ZrTaC (R3m)

ZrTaC was modelled from TiTaC (R3m; itself made from Ti2C by substitution) by replacing Ti by Zr.

How was it computed?
PBEsol: plane-wave DFT (VASP), gave the structure
SevenNet-0: machine-learned potential, relaxed for itself

Computing times, on virtual CPUs of a shared server
Method | k-points | One run
PBEsol (VASP) | 15×15×15 | 3.5 min on 2 CPUs
MS2 (VASP) | 15×15×15 | 6 min on 4 CPUs
SevenNet-0 | n/a | under 1 s on 1 CPU
One run is the wall time to compute the 3-atom cell from scratch, at fixed geometry with those k-points, plus any analysis of its bands, orbitals and charges, which differs between methods.

The density of states is a broadened average over interpolated bands, and can be 20% or more from the value at the Fermi level itself. The formation energy's elemental references include diamond-cubic C. The Fermi velocity is from interpolated bands, which at times puts it 10 to 20% too low.

Where are the atoms?
The crystal is trigonal, R3m (No. 160, hexagonal axes), with a = 3.199 Å, c = 15.316 Å. Its sites are C 3a (0, 0, 0.5046); Zr 3a (0, 0, 0.7507); Ta 3a (0, 0, 0.2447).

What does the calculation predict?
Property | Method and value
Formation energy (eV/atom) | PBEsol gives −0.585, SevenNet-0 gives −0.635
Volume per atom (Å³) | PBEsol gives 15.08, SevenNet-0 gives 15.42
Bulk modulus (GPa) | SevenNet-0 gives 194
Density of states at E_F (states/eV per atom) | PBEsol gives 0.62
Mean Fermi velocity (10⁵ m/s) | PBEsol gives 4.1

It has no band gap in PBEsol, and the states at the Fermi level are mainly Ta d and Zr d.

What is known of its stability?
At 0 K, SevenNet-0 finds no imaginary vibration in a supercell of 12 atoms.